Tetragonal Ta3Fe2 from first principles

Ta3Fe2 was derived from Ta3Ni2 (I4/mmm) by replacing Ni by Fe.

Structure relaxed by PBEsol in a DFT program. Also run on that structure: the hybrid HSE06. Relaxed separately: the machine-learned potential PET-OMat-S and r2SCAN.

Computing times, on virtual CPUs of a shared AMD EPYC server
Method | k-points | One run
PBEsol | 11×11×11 | 54 s on 1 CPU
r2SCAN | 11×11×11 | 53 s on 1 CPU
HSE06 | 10×10×10 | 50 s on 16 CPUs
PET-OMat-S | n/a | under 1 s on 1 CPU
PBEsol+DMFT (w2dynamics) | 12×12×12 | not given
One run is the wall time to compute the 5-atom cell from scratch, at fixed geometry with those k-points, plus any analysis of its bands, orbitals and charges, which differs between methods. DMFT's k-points and times are for primitive cells, which can have fewer atoms, and one run covers its bands and all the iterations of its loop.

HSE06 tends to make a metal's bands too wide and its moments too large, so a GGA is often nearer to measurement. The density of states is a broadened average over interpolated bands, and can be 20% or more from the value at the Fermi level itself. Bulk Ta3Fe2 (Ta3Fe2) was computed with parallel spins. At its relaxed geometry under PBEsol, one antiparallel start ends within 15 meV per magnetic atom, so the true order is left open.

The crystal is tetragonal (I4/mmm). Its primitive cell in fractional coordinates:
a, b, c = 3.105, 3.105, 8.049 Å; α, β, γ = 101.12°, 78.88°, 90°
Fe 0.2063 0.7937 0.5874
Fe 0.7937 0.2063 0.4126
Ta 0 0 0
Ta 0.3842 0.6158 0.2316
Ta 0.6158 0.3842 0.7684

At 0 K, PET-OMat-S finds no imaginary vibration in a supercell of 80 atoms.

Property | Method and value
Formation energy (eV/atom) | PBEsol gives −0.039, PET-OMat-S gives −0.031, r2SCAN gives 0.007
Spin moment per atom (μB) | PBEsol gives 0.62, HSE06 gives 0.69, r2SCAN gives 0.68
Volume per atom (Å³) | PBEsol gives 14.93, PET-OMat-S gives 15.52, r2SCAN gives 15.48
Bulk modulus (GPa) | PET-OMat-S gives 195
Density of states within 0.4 eV of E_F (states/eV per atom) | PBEsol gives 0.81, HSE06 gives 0.63, r2SCAN gives 0.81

It has no band gap in PBEsol, and the states at the Fermi level are mainly Ta d and Fe d. It has none in HSE06 either. The force field EAM disagrees on the bulk modulus, giving 137 GPa. Dynamical mean-field theory (PBEsol+DMFT in w2dynamics; U = 6.6 eV and J = 0.82 eV on Fe d) describes the paramagnet at 600 K. Such results depend on U and J. The paramagnet is a metal whose quasiparticles are damped, so its mass enhancement is rough. It has a mass enhancement of 3.1 and unscreened d moments of up to 1.2 μB.